Computed properties of Bi6SeS5Te3 (Cm)

This crystal was built from Bi2Se2Te (R-3m) by replacing 83.3% of the Se by S in an ordered pattern.

We optimised the atoms and lattice with plane-wave HSE06+D3 in VASP, keeping the symmetry. For comparison we relaxed it with r2SCAN+D3(BJ) (VASP) and the machine-learned potential PET-OMat-S+D3(BJ).

Computing times, on virtual CPUs of a shared Intel Xeon server
Method | k-points | One run
HSE06+D3 (VASP) | 2×2×2 | 5.7 min on 16 CPUs
r2SCAN+D3(BJ) (VASP) | 4×4×3 | 3.8 min on 6 CPUs
PBEsol0 (VASP) | 2×2×2 | 4 min on 12 CPUs
PET-OMat-S+D3(BJ) | n/a | under 1 s on 1 CPU
One run is the wall time to compute the 15-atom cell from scratch, at fixed geometry with those k-points, plus any analysis of its bands, orbitals and charges, which differs between methods. Semilocal runs correct the energies, forces and stresses of HSE06+D3 (VASP) for a coarse k-mesh, and a single run's time leaves them out.

Spin-orbit coupling is left out of the properties listed below, though the crystal holds Bi and Te. The formation energy's elemental references include the S8 molecule. HSE06+D3 (VASP): In tests on layered crystals, this functional mostly had a layer's own lattice within 1%, but put the layers 2 to 3% too far apart. The HSE06+D3 k-mesh is coarse, which can put its gap about 0.05 eV off.

The crystal is monoclinic (Cm). Its primitive cell in fractional coordinates:
a, b, c = 7.189, 7.19, 10.174 Å; α, β, γ = 103.61°, 96.76°, 60°
S 0 0.2163 0.6482
S 0.3354 0.5485 0.6481
S 0.6646 0.8839 0.6481
S 0.3329 0.1167 0.3502
S 0.6671 0.4496 0.3502
Se 0 0.7892 0.3675
Te 0 0.9974 0.999
Te 0.3312 0.3348 0.998
Te 0.6688 0.666 0.998
Bi 0.6635 0.0755 0.2157
Bi 0 0.4009 0.2156
Bi 0.3365 0.739 0.2157
Bi 0.6662 0.2613 0.7821
Bi 0 0.5934 0.7813
Bi 0.3338 0.9275 0.7821

At 0 K, PET-OMat-S+D3(BJ) finds no imaginary vibration in a supercell of 60 atoms.

Property | HSE06+D3 | r2SCAN+D3(BJ) | PET-OMat-S+D3(BJ)
Band gap (eV) | 1.83 | 1.41 | n/a
Formation energy (eV/atom) | n/a | −0.343 | −0.326
Volume per atom (Å³) | 29.51 | 29.23 | 28.35
Bulk modulus (GPa) | n/a | n/a | 31

In HSE06+D3 the gap is indirect; the valence edge is mainly Te p, S p and Se p; the conduction edge is mainly Bi p and Te s. The hybrid PBEsol0 in the program VASP disagrees on the band gap, giving 2.42 eV. Rev-vdW-DF2 in the program VASP disagrees on the band gap, giving 0.94 eV.